Relaxed structures: Mo3S4

In Mo3S4, one S atom in 16 (3-fold site) was replaced by Cl, Se or Br. All runs used one cell of 28 atoms, in which the atoms and the lattice relaxed.

Mo3S4 (R-3), relaxed in r2SCAN+D3(BJ):
{"group": "R-3", "cell": {"a": 9.168, "c": 10.892}, "sites": [["Mo", "18f", 0.0142, 0.8387, 0.3894], ["S", "6c", 0, 0, 0.219], ["S", "18f", 0.0162, 0.6381, 0.2473]]}

Cl substituting for S (3-fold site) in Mo3S4 (R-3), 1 in 16, relaxed in r2SCAN:
{"group": "R3", "cell": {"a": 9.299, "c": 21.699}, "sites": [["Cl", "3a", 0, 0, 0.8943], ["Mo", "9b", 0.0127, 0.8381, 0.8035], ["Mo", "9b", 0.0131, 0.8412, 0.3049], ["Mo", "9b", 0.1732, 0.0138, 0.6959], ["Mo", "9b", 0.1735, 0.0142, 0.1946], ["S", "3a", 0, 0, 0.1089], ["S", "3a", 0, 0, 0.3906], ["S", "3a", 0, 0, 0.6103], ["S", "9b", 0.0181, 0.6375, 0.3757], ["S", "9b", 0.0196, 0.6382, 0.8748], ["S", "9b", 0.0455, 0.3538, 0.9577], ["S", "9b", 0.0479, 0.3537, 0.4583]]}

Cl substituting for S (3-fold site) in Mo3S4 (R-3), 1 in 16, relaxed in PBEsol:
{"group": "R3", "cell": {"a": 9.177, "c": 21.515}, "sites": [["Cl", "3a", 0, 0, 0.8936], ["Mo", "9b", 0.0154, 0.8373, 0.8041], ["Mo", "9b", 0.0155, 0.839, 0.3051], ["Mo", "9b", 0.1726, 0.4891, 0.8612], ["Mo", "9b", 0.1728, 0.489, 0.362], ["S", "3a", 0, 0, 0.1089], ["S", "3a", 0, 0, 0.3907], ["S", "3a", 0, 0, 0.6099], ["S", "9b", 0.0152, 0.633, 0.3756], ["S", "9b", 0.0163, 0.6334, 0.8746], ["S", "9b", 0.0474, 0.3512, 0.958], ["S", "9b", 0.0487, 0.3507, 0.4582]]}

Cl substituting for S (3-fold site) in Mo3S4 (R-3), 1 in 16, relaxed in r2SCAN+D3(BJ):
{"group": "R3", "cell": {"a": 9.228, "c": 21.52}, "sites": [["Cl", "3a", 0, 0, 0.8956], ["Mo", "9b", 0.0141, 0.8381, 0.8039], ["Mo", "9b", 0.0143, 0.8407, 0.3052], ["Mo", "9b", 0.1738, 0.4917, 0.861], ["Mo", "9b", 0.174, 0.492, 0.3621], ["S", "3a", 0, 0, 0.1077], ["S", "3a", 0, 0, 0.3918], ["S", "3a", 0, 0, 0.6089], ["S", "9b", 0.0151, 0.6344, 0.3757], ["S", "9b", 0.0165, 0.635, 0.8748], ["S", "9b", 0.046, 0.3508, 0.9577], ["S", "9b", 0.0478, 0.3508, 0.4582]]}

Se substituting for S (3-fold site) in Mo3S4 (R-3), 1 in 16, relaxed in r2SCAN:
{"group": "R3", "cell": {"a": 9.275, "c": 21.851}, "sites": [["Mo", "9b", 0.0126, 0.8397, 0.3048], ["Mo", "9b", 0.0127, 0.8382, 0.805], ["Mo", "9b", 0.1729, 0.4932, 0.8611], ["Mo", "9b", 0.1731, 0.013, 0.6948], ["S", "3a", 0, 0, 0.1095], ["S", "3a", 0, 0, 0.3897], ["S", "3a", 0, 0, 0.6099], ["S", "9b", 0.0196, 0.6409, 0.3759], ["S", "9b", 0.0205, 0.6408, 0.8759], ["S", "9b", 0.0452, 0.3535, 0.9569], ["S", "9b", 0.046, 0.3543, 0.457], ["Se", "3a", 0, 0, 0.8969]]}

Se substituting for S (3-fold site) in Mo3S4 (R-3), 1 in 16, relaxed in PBEsol:
{"group": "R3", "cell": {"a": 9.154, "c": 21.674}, "sites": [["Mo", "9b", 0.0155, 0.8367, 0.805], ["Mo", "9b", 0.0155, 0.838, 0.305], ["Mo", "9b", 0.1714, 0.4889, 0.8611], ["Mo", "9b", 0.1715, 0.4889, 0.3612], ["S", "3a", 0, 0, 0.1097], ["S", "3a", 0, 0, 0.3896], ["S", "3a", 0, 0, 0.6099], ["S", "9b", 0.0167, 0.6364, 0.3756], ["S", "9b", 0.0174, 0.6365, 0.8756], ["S", "9b", 0.0469, 0.3504, 0.9572], ["S", "9b", 0.0473, 0.3513, 0.4572], ["Se", "3a", 0, 0, 0.897]]}

Se substituting for S (3-fold site) in Mo3S4 (R-3), 1 in 16, relaxed in r2SCAN+D3(BJ):
{"group": "R3", "cell": {"a": 9.206, "c": 21.662}, "sites": [["Mo", "9b", 0.0138, 0.8393, 0.3052], ["Mo", "9b", 0.0142, 0.838, 0.8053], ["Mo", "9b", 0.1727, 0.4916, 0.8608], ["Mo", "9b", 0.173, 0.4919, 0.361], ["S", "3a", 0, 0, 0.1083], ["S", "3a", 0, 0, 0.3911], ["S", "3a", 0, 0, 0.6085], ["S", "9b", 0.0167, 0.6377, 0.3759], ["S", "9b", 0.0176, 0.6376, 0.8759], ["S", "9b", 0.0455, 0.3509, 0.9569], ["S", "9b", 0.0463, 0.3513, 0.457], ["Se", "3a", 0, 0, 0.8982]]}

Br substituting for S (3-fold site) in Mo3S4 (R-3), 1 in 16, relaxed in r2SCAN:
{"group": "R3", "cell": {"a": 9.337, "c": 21.601}, "sites": [["Br", "3a", 0, 0, 0.9018], ["Mo", "9b", 0.0126, 0.8415, 0.3047], ["Mo", "9b", 0.0129, 0.8376, 0.8037], ["Mo", "9b", 0.1725, 0.014, 0.6956], ["Mo", "9b", 0.1732, 0.0145, 0.194], ["S", "3a", 0, 0, 0.1079], ["S", "3a", 0, 0, 0.3909], ["S", "3a", 0, 0, 0.6095], ["S", "9b", 0.0188, 0.6376, 0.3751], ["S", "9b", 0.0209, 0.6375, 0.8742], ["S", "9b", 0.0462, 0.3557, 0.9577], ["S", "9b", 0.0493, 0.3554, 0.4583]]}

Br substituting for S (3-fold site) in Mo3S4 (R-3), 1 in 16, relaxed in PBEsol:
{"group": "R3", "cell": {"a": 9.211, "c": 21.421}, "sites": [["Br", "3a", 0, 0, 0.9012], ["Mo", "9b", 0.0152, 0.8394, 0.305], ["Mo", "9b", 0.0155, 0.8368, 0.8042], ["Mo", "9b", 0.1731, 0.4895, 0.8607], ["Mo", "9b", 0.1734, 0.4896, 0.3617], ["S", "3a", 0, 0, 0.108], ["S", "3a", 0, 0, 0.391], ["S", "3a", 0, 0, 0.6092], ["S", "9b", 0.016, 0.6331, 0.375], ["S", "9b", 0.0175, 0.633, 0.8741], ["S", "9b", 0.0482, 0.3528, 0.958], ["S", "9b", 0.0499, 0.3524, 0.4582]]}

Br substituting for S (3-fold site) in Mo3S4 (R-3), 1 in 16, relaxed in r2SCAN+D3(BJ):
{"group": "R3", "cell": {"a": 9.269, "c": 21.409}, "sites": [["Br", "3a", 0, 0, 0.9032], ["Mo", "9b", 0.0137, 0.841, 0.3051], ["Mo", "9b", 0.0143, 0.8377, 0.8041], ["Mo", "9b", 0.174, 0.0155, 0.6951], ["Mo", "9b", 0.1744, 0.4922, 0.8604], ["S", "3a", 0, 0, 0.1066], ["S", "3a", 0, 0, 0.3923], ["S", "3a", 0, 0, 0.608], ["S", "9b", 0.016, 0.6344, 0.3751], ["S", "9b", 0.0179, 0.6345, 0.8742], ["S", "9b", 0.0469, 0.3532, 0.9578], ["S", "9b", 0.0493, 0.3525, 0.4582]]}
